Crystal record: Co2SO4F2 (C2/c)

The starting structure is that of Pb2SO4F2 (C2/c), with Pb replaced by Co.

VASP relaxed the atoms and the lattice in PBE+U, with PBE PAW potentials (O, F, S, Co), a 520 eV cutoff, Gaussian smearing of 0.05 eV, U = 3.32 eV on Co d and 5×5×4 k-points along the computed cell's own vectors. r2SCAN was run once at that geometry, with no U, from the same starting spins. The spins are collinear and spin–orbit coupling is left out, so no moment has an orbital part. An atom's moment is the part within a sphere round it, so the atoms' moments needn't add up to the cell's. In a test, such moments on V to Ni lay typically 0.2 to 0.4 μB from measured ordered moments. In a test, a search of spin orders like the one below ended with antiparallel spins for three in four known antiferromagnets, and with parallel ones for seven in eight ferromagnets.

Computing times, on virtual CPUs of a shared server
Method | k-points | Work | Runs | Total CPU time
PBE+U (VASP) | 5×5×4 | 1 cell of 18 atoms, relaxed | 20 | 30 h
r2SCAN (VASP) | 5×5×4 | 1 cell of 18 atoms, fixed geometry | 1 | 2.8 h
A total includes any relaxation, mostly from another method's geometry, and further runs for band edges, spin states, other properties or references, whose cells and meshes can differ.

The atoms moved far, or the cell changed much in shape, as it relaxed. So its bonds may not be those of the starting structure. The PBE+U formation energy is against the pure elements, each relaxed by the same method but with no U on Co. It includes the fitted corrections of Wang et al. (2021) that the Materials Project uses: −0.687 eV for each O, −0.462 eV for each F and −1.638 eV for each Co. In a test on known compounds, such values lay typically 0.05 eV per atom from measured enthalpies, and over 0.18 in one case of ten. It doesn't show whether the crystal is stable against other compounds.

Property | Method and value
Net spin moment of the 18-atom cell | PBE+U gives 0.00 μB, r2SCAN gives 0.00 μB
Formation energy | PBE+U gives −1.841 eV/atom
Volume | PBE+U gives 11.00 Å³ per atom

In PBE+U the state given has antiparallel spins that cancel, and a gap at the computed k-points. Its spins started with sizes of 0.6 μB on Co. The crystal was first relaxed from a start with parallel spins, and two other patterns of signs were then tried at that geometry. The lower lay 12 meV per atom of Co below the first state, so it was relaxed in its turn and is the one given. The first had parallel spins, with a net moment of 12.00 μB for this cell. An order that wasn't tried may lie lower. The relaxation kept the symmetry of the atoms and their starting spins. Any distortions of under 0.02 Å were then averaged out.

The crystal is monoclinic (C2/c). Its 18-atom cell in JSON:
{"lattice_angstrom": [[6.4896, -2.3312, -1.1024], [6.4896, 2.3312, -1.1024], [-3.6552, 0.0, 7.1641]], "species": ["O", "O", "O", "O", "O", "O", "O", "O", "F", "F", "F", "F", "S", "S", "Co", "Co", "Co", "Co"], "fractional": [[0.9595, 0.2652, 0.8288], [0.1991, 0.743, 0.5776], [0.257, 0.8009, 0.9224], [0.7348, 0.0405, 0.6712], [0.0405, 0.7348, 0.1712], [0.2652, 0.9595, 0.3288], [0.743, 0.1991, 0.0776], [0.8009, 0.257, 0.4224], [0.5776, 0.8555, 0.8081], [0.1445, 0.4224, 0.6919], [0.4224, 0.1445, 0.1919], [0.8555, 0.5776, 0.3081], [0.9589, 0.0411, 0.25], [0.0411, 0.9589, 0.75], [0.685, 0.6792, 0.0392], [0.315, 0.3208, 0.9608], [0.3208, 0.315, 0.4608], [0.6792, 0.685, 0.5392]]}

Spin moments in μB, in the same order of atoms:
PBE+U: 0.03 −0.02 0.02 −0.03 0.03 −0.03 0.02 −0.02 0.02 −0.02 0.02 −0.02 0.00 0.00 2.77 2.77 −2.77 −2.77
r2SCAN: 0.03 −0.03 0.03 −0.03 0.03 −0.03 0.03 −0.03 0.02 −0.02 0.02 −0.02 0.00 0.00 2.74 2.74 −2.74 −2.74